Relaxed structures: Cu2ZnGeS4

The amount of Co in Cu2ZnGeS4 was varied, by putting it in place of one Cu atom in cells of 32 and 16 atoms. In each cell the atoms and the lattice relaxed.

Co substituting for Cu in Cu2ZnGeS4 (Pmn21), 12.5% Co, spin-polarized, relaxed in HSE06:
32
Lattice="0.004 6.5306 -6.1812 0.0112 -6.5791 -6.2316 -7.4457 -0.0201 -6.1972" pbc="T T T"
Zn -7.429 -2.325 -15.483
Cu -5.551 1.067 -15.458
S -5.512 -1.144 -14.724
Cu -5.583 -1.172 -12.414
Cu -1.81 -1.172 -12.422
Zn -3.723 2.227 -12.343
S -5.628 -5.449 -11.586
S -5.635 1.021 -11.606
S -1.793 1.031 -11.62
S -7.398 4.239 -11.613
S -3.694 -2.158 -11.523
Ge -3.702 -2.234 -9.284
Cu -5.565 1.053 -9.293
Cu -1.864 1.076 -9.31
Ge -3.724 4.344 -9.266
S -3.69 -4.325 -8.523
S -5.513 -1.157 -8.522
S -1.907 -1.125 -8.531
S -3.716 2.24 -8.517
S -1.91 5.428 -8.506
S -7.431 2.084 -8.384
S 0.006 2.074 -8.391
Ge -0.006 -4.382 -6.181
Cu -1.885 -1.147 -6.218
Co -5.636 -1.021 -6.198
Ge 0.007 2.148 -6.152
Zn -3.697 2.259 -6.162
S -0.013 -2.283 -5.44
S -1.804 1.05 -5.408
S -3.777 -2.125 -5.331
Zn -0.002 -2.295 -3.079
Cu -1.856 1.098 -3.1

Co substituting for Cu in Cu2ZnGeS4 (Pmn21), 12.5% Co, spin-polarized, relaxed in PBEsol:
32
Lattice="0.0085 6.3831 -6.0984 0.0163 -6.4576 -6.1767 -7.3453 -0.0328 -6.1225" pbc="T T T"
Zn -7.31 -2.281 -15.31
Cu -5.464 1.015 -15.287
S -5.452 -1.114 -14.511
S -7.326 1.962 -14.462
Cu -5.489 -1.17 -12.259
Cu -1.752 -1.163 -12.272
Zn -3.684 2.162 -12.204
S -3.619 -2.143 -11.46
S -1.807 0.968 -11.452
S -7.24 4.251 -11.467
S -5.531 -5.466 -11.429
S -5.531 0.947 -11.431
Ge -3.638 -2.22 -9.198
Cu -5.492 1.001 -9.173
Cu -1.829 1.036 -9.2
Ge -3.673 4.239 -9.158
S -3.63 -4.326 -8.432
S -5.457 -1.134 -8.388
S -1.847 -1.089 -8.409
S -3.663 2.105 -8.415
S -1.845 5.324 -8.357
S -7.331 2.011 -8.332
Cu -1.871 -1.142 -6.15
Co -5.562 -1.008 -6.181
Ge 0 -4.314 -6.122
Zn -3.667 2.148 -6.089
Ge 0.002 2.117 -6.074
S -0.009 -2.185 -5.39
S -3.777 -2.031 -5.355
S -1.807 0.977 -5.307
Zn -0.006 -2.242 -3.064
Cu -1.825 1.058 -3.06

Co substituting for Cu in Cu2ZnGeS4 (Pmn21), 12.5% Co, spin-polarized, relaxed in r2SCAN:
32
Lattice="0.0067 6.4587 -6.1457 0.0128 -6.5151 -6.2048 -7.3971 -0.0247 -6.1634" pbc="T T T"
Zn -7.374 -2.295 -15.407
Cu -5.51 1.043 -15.377
S -5.486 -1.124 -14.622
Cu -1.786 -1.16 -12.358
Cu -5.537 -1.163 -12.347
Zn -3.701 2.19 -12.281
S -5.578 -5.427 -11.504
S -3.659 -2.141 -11.499
S -5.583 0.985 -11.523
S -1.799 1 -11.539
S -7.33 4.245 -11.55
Cu -1.846 1.054 -9.264
Ge -3.67 -2.226 -9.246
Cu -5.531 1.026 -9.242
Ge -3.699 4.291 -9.217
S -3.661 -4.328 -8.48
S -5.487 -1.142 -8.461
S -1.877 -1.103 -8.47
S -3.69 2.169 -8.474
S -7.382 2.049 -8.366
S 0.011 2.037 -8.372
S -1.877 5.38 -8.436
Ge -0.007 -4.339 -6.155
Cu -1.879 -1.139 -6.19
Co -5.604 -1.001 -6.184
Ge 0.003 2.129 -6.117
Zn -3.676 2.21 -6.134
S -0.011 -2.225 -5.417
S -1.81 1.013 -5.358
S -3.768 -2.085 -5.341
Zn -0.005 -2.265 -3.074
Cu -1.839 1.075 -3.085

Co substituting for Cu in Cu2ZnGeS4 (Pmn21), 25% Co, spin-polarized, relaxed in HSE06:
16
Lattice="-0.0194 0.056 6.2172 0.0083 -6.5513 -0.0584 7.4482 -0.0095 -0.0235" pbc="T T T"
Ge 7.439 -4.368 -0.01
Zn 3.735 -4.269 -0.002
S 5.641 -5.482 0.73
S 0.027 -2.247 0.747
S 1.806 -5.426 0.803
S 3.681 -2.095 0.836
Cu 5.585 -5.429 3.04
Cu 1.883 -5.428 3.116
Zn 7.436 -2.268 3.082
Ge 3.727 -2.175 3.084
S 3.743 -4.268 3.856
S 1.92 -1.106 3.867
S 5.528 -1.082 3.858
S 0.003 -4.417 3.992
Cu 5.568 -1.079 6.179
Co 1.793 -0.953 6.178

Co substituting for Cu in Cu2ZnGeS4 (Pmn21), 25% Co, spin-polarized, relaxed in PBEsol:
16
Lattice="-0.0209 0.0664 6.1412 0.0093 -6.4211 -0.0698 7.338 -0.0108 -0.0254" pbc="T T T"
Ge 7.321 -4.271 -0.021
Zn 3.654 -4.215 -0.02
Cu 5.51 -1.113 -0.031
S 5.511 -5.405 0.743
S 0.077 -2.085 0.728
S 3.59 -2.024 0.732
S 1.797 -5.402 0.812
Cu 5.51 -5.325 2.991
Ge 3.667 -2.13 3.03
Cu 1.858 -5.329 3.061
Zn -0.004 -2.18 3.061
S 3.691 -4.248 3.798
S 5.477 -1.026 3.842
S 0.008 -4.334 3.875
S 1.867 -1.043 3.895
Co 1.778 -0.911 6.097

Co substituting for Cu in Cu2ZnGeS4 (Pmn21), 25% Co, spin-polarized, relaxed in r2SCAN:
16
Lattice="-0.0212 0.0602 6.1851 0.0065 -6.4868 -0.0631 7.3996 -0.0075 -0.0257" pbc="T T T"
Ge 7.38 -4.318 -0.017
Zn 3.703 -4.239 -0.013
S 5.578 -5.445 0.741
S 0.042 -2.172 0.738
S 1.805 -5.393 0.818
S 3.648 -2.059 0.788
Cu 5.551 -5.381 3.016
Cu 1.869 -5.383 3.098
Ge 3.704 -2.157 3.059
Zn 7.387 -2.228 3.058
S 3.719 -4.264 3.83
S 0.002 -4.379 3.938
S 1.895 -1.08 3.874
S 5.508 -1.052 3.856
Cu 5.531 -1.057 6.145
Co 1.778 -0.922 6.143
